Relaxed structures: TaVO5

In TaVO5, every O atom was replaced by S or Se. Each began in the structure of TaVO5, and the atoms and the lattice relaxed within its symmetry.

TaVS5 (P2/m), unstable to distortion according to a learned potential, relaxed in PBEsol:
{"group": "P2/m", "cell": {"a": 4.616, "b": 4.118, "c": 14.769, "beta": 91.0}, "sites": [["S", "1d", 0.5, 0, 0], ["S", "1g", 0.5, 0, 0.5], ["S", "2m", 0.2406, 0, 0.8078], ["S", "2m", 0.2797, 0, 0.2943], ["S", "2n", 0.0446, 0.5, 0.5995], ["S", "2n", 0.1194, 0.5, 0.1086], ["Ta", "2m", 0.2518, 0, 0.639], ["V", "2m", 0.3024, 0, 0.1337]]}
